Computed properties of Ti3TaNi2 (Fmm2)

Ti3TaNi2 was modelled from Zr3TaNi2 (Fmm2) by replacing Zr by Ti.

The geometry is from r2SCAN (our DFT code, 500 eV cutoff) under symmetry constraints. Values from the hybrid HSE06 (our DFT code) follow a separate relaxation.

Computing times, on virtual CPUs of a shared AMD EPYC server
Method | k-points | One run
r2SCAN (our DFT code) | 9×9×9 | 1.7 min on 1 CPU
r2SCAN+rVV10 (our DFT code) | 9×9×9 | 51 s on 1 CPU
mBEEF (VASP) | 9×9×9 | not given
HSE06 (our DFT code) | 7×7×7 | 62 s on 4 CPUs
HSEsol (our DFT code) | 7×7×7 | 49 s on 4 CPUs
One run is the wall time to compute the 6-atom cell from scratch, at fixed geometry with those k-points, plus any analysis of its bands, orbitals and charges, which differs between methods.

The properties listed below are for a state with no moment on Ni. The plasma energy is the unscreened one, from the bands' slopes on the Fermi surface, which was sampled on a fine grid of its own, and not on the k-mesh. It is not the plasmon's energy, which is shifted by transitions between bands. Among metals that have been measured, Drude fits to optical data mostly come within 10% of such values for simple and noble metals. They are up to about 40% lower for transition metals and their compounds, and lower still for strongly correlated ones. The mean over directions is a root mean square. Spin-orbit coupling can matter with Ta: in tests on metals with 5d elements, it lowered the plasma energy by 5% typically and 17% at most. The resistivity is only the part that phonons cause in a perfect, ordered crystal, by the Boltzmann equation with harmonic phonons and no thermal expansion. In tests, half of 74 compounds measured 1.1 to 2 times r2SCAN's value, or 1.2 to 2.1 times PBEsol's, in part from their defects. A quarter measured more, carbides often several times as much, and a few about a third less than was computed. Spin-orbit coupling is left out, and can matter with Ta: in tests with Ta, W, Re, Ir and Pt, leaving it out put the resistivity 4 to 36% low. With a mean free path under about 3 nm a real metal's resistivity begins to saturate. That is left out, and may be why PBEsol puts titanium's and vanadium's about 25% high. Vanadium's is 60% high in r2SCAN, which makes its coupling too strong. The mean over directions is the inverse of the mean conductivity, and is near a polycrystal's value. HSE06 tends to make a metal's bands too wide and its moments too large, so a GGA is often nearer to measurement.

Property | r2SCAN | HSE06
Formation energy (eV/atom) | −0.266 | −0.219
Volume per atom (Å³) | 14.80 | 14.71
Resistivity from phonons at 300 K (mean over directions), in μΩ cm | 100.3 | n/a
Drude plasma energy (mean over directions), in eV | 2.69 | n/a

It has no band gap in r2SCAN. It has none in HSE06 or HSEsol either.

At 0 K, r2SCAN finds no imaginary vibration in a supercell of 48 atoms.

The crystal is orthorhombic (Fmm2). Its primitive cell in POSCAR format:
Ti3TaNi2
1.0
0 4.4014 4.1351
2.4388 0 4.1351
2.4388 4.4014 0
Ni Ti Ta
2 3 1
Direct
0.0882 0.0882 0.4118
0.5882 0.5882 0.9118
0.0024 0.0024 0.9976
0.4948 0.184 0.816
0.184 0.4948 0.5052
0.6781 0.6781 0.3219